Relaxed structures: InGaN2

A uniaxial stress strained InGaN2 along [11-20]. Positive strain is tensile. Indices refer to the conventional cell of the ordered crystal (P3m1). The atoms and the rest of the lattice relaxed, so that the only stress is the imposed one.

InGaN2 (P3m1), -2% uniaxial strain along [11-20], relaxed in PBEsol (VASP):
{"group": "Cm", "cell": {"a": 5.85, "b": 3.287, "c": 5.521, "beta": 90.01}, "sites": [["Ga", "2a", 0.3331, 0, 0.5048], ["In", "2a", 0.0015, 0, 0.0042], ["N", "2a", 0.0019, 0, 0.3968], ["N", "2a", 0.3302, 0, 0.8526]]}

InGaN2 (P3m1), -3% uniaxial strain along [11-20], relaxed in PBEsol (VASP):
{"group": "Cm", "cell": {"a": 5.87, "b": 3.253, "c": 5.531, "beta": 90.01}, "sites": [["Ga", "2a", 0.3329, 0, 0.5051], ["In", "2a", 0.0022, 0, 0.0048], ["N", "2a", 0.0029, 0, 0.3964], ["N", "2a", 0.3286, 0, 0.852]]}

InGaN2 (P3m1), -3% uniaxial strain along [11-20], other dimensions held, relaxed in PBEsol (VASP):
{"group": "Cm", "cell": {"a": 5.809, "b": 3.253, "c": 5.5, "beta": 90.0}, "sites": [["Ga", "2a", 0.3329, 0, 0.5048], ["In", "2a", 0.0017, 0, 0.0053], ["N", "2a", 0.0023, 0, 0.3966], ["N", "2a", 0.3297, 0, 0.8517]]}
